Relaxed structures: Hf2Zr2SnSe10

One point defect at a time was put into Hf2Zr2SnSe10: Se vacancy (site 3 of 5); Zr vacancy. The perfect cell has 45 atoms. Its lattice was held, and the atoms relaxed.

Hf2Zr2SnSe10 (P-3m1), relaxed in r2SCAN+D3(BJ) (VASP):
{"group": "P-3m1", "cell": {"a": 3.777, "c": 30.987}, "sites": [["Hf", "2c", 0, 0, 0.2013], ["Se", "2d", "1/3", "2/3", 0.0513], ["Se", "2d", "1/3", "2/3", 0.251], ["Se", "2d", "1/3", "2/3", 0.4512], ["Se", "2d", "1/3", "2/3", 0.6503], ["Se", "2d", "1/3", "2/3", 0.8484], ["Sn", "1a", 0, 0, 0], ["Zr", "2c", 0, 0, 0.4004]]}

Hf2Zr2SnSe10 (P-3m1), relaxed in rev-vdW-DF2 (VASP):
{"group": "P-3m1", "cell": {"a": 3.772, "c": 30.819}, "sites": [["Hf", "2c", 0, 0, 0.2014], ["Se", "2d", "1/3", "2/3", 0.0528], ["Se", "2d", "1/3", "2/3", 0.2522], ["Se", "2d", "1/3", "2/3", 0.4521], ["Se", "2d", "1/3", "2/3", 0.6512], ["Se", "2d", "1/3", "2/3", 0.8494], ["Sn", "1a", 0, 0, 0], ["Zr", "2c", 0, 0, 0.4005]]}

A neutral Se vacancy (site 3 of 5) in Hf2Zr2SnSe10 (P-3m1), 45-atom cell, relaxed in r2SCAN+D3(BJ) (VASP):
{"group": "P31m", "cell": {"a": 6.541, "c": 30.987}, "sites": [["Hf", "3c", 0, 0.6666, 0.7992], ["Hf", "3c", 0, 0.6667, 0.2014], ["Se", "1a", 0, 0, 0.0517], ["Se", "1a", 0, 0, 0.2511], ["Se", "1a", 0, 0, 0.4507], ["Se", "1a", 0, 0, 0.8487], ["Se", "2b", "1/3", "2/3", 0.0517], ["Se", "2b", "1/3", "2/3", 0.2511], ["Se", "2b", "1/3", "2/3", 0.4512], ["Se", "2b", "1/3", "2/3", 0.6518], ["Se", "2b", "1/3", "2/3", 0.8487], ["Se", "3c", 0, 0.3014, 0.549], ["Se", "3c", 0, 0.3329, 0.7492], ["Se", "3c", 0, 0.3333, 0.3495], ["Se", "3c", 0, 0.3333, 0.1517], ["Se", "3c", 0, 0.3333, 0.949], ["Sn", "3c", 0, 0.6667, 0.0004], ["Zr", "3c", 0, 0.6147, 0.5965], ["Zr", "3c", 0, 0.6662, 0.4001]]}

A neutral Se vacancy (site 3 of 5) in Hf2Zr2SnSe10 (P-3m1), 45-atom cell, relaxed in rev-vdW-DF2 (VASP):
{"group": "P31m", "cell": {"a": 6.534, "c": 30.819}, "sites": [["Hf", "3c", 0, 0.6665, 0.7995], ["Hf", "3c", 0, 0.6667, 0.2013], ["Se", "1a", 0, 0, 0.0532], ["Se", "1a", 0, 0, 0.2522], ["Se", "1a", 0, 0, 0.4515], ["Se", "1a", 0, 0, 0.8501], ["Se", "2b", "1/3", "2/3", 0.0532], ["Se", "2b", "1/3", "2/3", 0.2522], ["Se", "2b", "1/3", "2/3", 0.452], ["Se", "2b", "1/3", "2/3", 0.6526], ["Se", "2b", "1/3", "2/3", 0.8501], ["Se", "3c", 0, 0.3029, 0.5479], ["Se", "3c", 0, 0.3329, 0.7484], ["Se", "3c", 0, 0.3332, 0.3484], ["Se", "3c", 0, 0.3333, 0.1505], ["Se", "3c", 0, 0.3333, 0.9475], ["Sn", "3c", 0, 0.6667, 0.0004], ["Zr", "3c", 0, 0.6159, 0.5966], ["Zr", "3c", 0, 0.6661, 0.3999]]}

A neutral Zr vacancy in Hf2Zr2SnSe10 (P-3m1), 45-atom cell, spin-polarized, relaxed in r2SCAN+D3(BJ) (VASP):
{"group": "P31m", "cell": {"a": 6.541, "c": 30.987}, "sites": [["Hf", "1a", 0, 0, 0.203], ["Hf", "1a", 0, 0, 0.7944], ["Hf", "2b", "1/3", "2/3", 0.203], ["Hf", "2b", "1/3", "2/3", 0.7946], ["Se", "3c", 0, 0.3193, 0.6462], ["Se", "3c", 0, 0.3329, 0.8443], ["Se", "3c", 0, 0.3333, 0.2528], ["Se", "3c", 0, 0.3333, 0.0501], ["Se", "3c", 0, 0.3341, 0.4553], ["Se", "3c", 0, 0.666, 0.7448], ["Se", "3c", 0, "2/3", 0.1532], ["Se", "3c", 0, 0.6667, 0.9473], ["Se", "3c", 0, 0.6672, 0.3537], ["Se", "3c", 0, 0.6804, 0.5521], ["Sn", "1a", 0, 0, 0.9987], ["Sn", "2b", "1/3", "2/3", 0.9987], ["Zr", "1a", 0, 0, 0.4047], ["Zr", "2b", "1/3", "2/3", 0.4044], ["Zr", "2b", "1/3", "2/3", 0.5993]]}

A neutral Zr vacancy in Hf2Zr2SnSe10 (P-3m1), 45-atom cell, spin-polarized, relaxed in rev-vdW-DF2 (VASP):
{"group": "P31m", "cell": {"a": 6.534, "c": 30.819}, "sites": [["Hf", "1a", 0, 0, 0.2033], ["Hf", "1a", 0, 0, 0.794], ["Hf", "2b", "1/3", "2/3", 0.2033], ["Hf", "2b", "1/3", "2/3", 0.7941], ["Se", "3c", 0, 0.3193, 0.6468], ["Se", "3c", 0, 0.333, 0.845], ["Se", "3c", 0, 0.3332, 0.0515], ["Se", "3c", 0, 0.3333, 0.2542], ["Se", "3c", 0, 0.3341, 0.4567], ["Se", "3c", 0, 0.6661, 0.7432], ["Se", "3c", 0, 0.6666, 0.9456], ["Se", "3c", 0, 0.6667, 0.1524], ["Se", "3c", 0, 0.6671, 0.3532], ["Se", "3c", 0, 0.6799, 0.5513], ["Sn", "1a", 0, 0, 0.9985], ["Sn", "2b", "1/3", "2/3", 0.9985], ["Zr", "1a", 0, 0, 0.405], ["Zr", "2b", "1/3", "2/3", 0.4048], ["Zr", "2b", "1/3", "2/3", 0.5992]]}
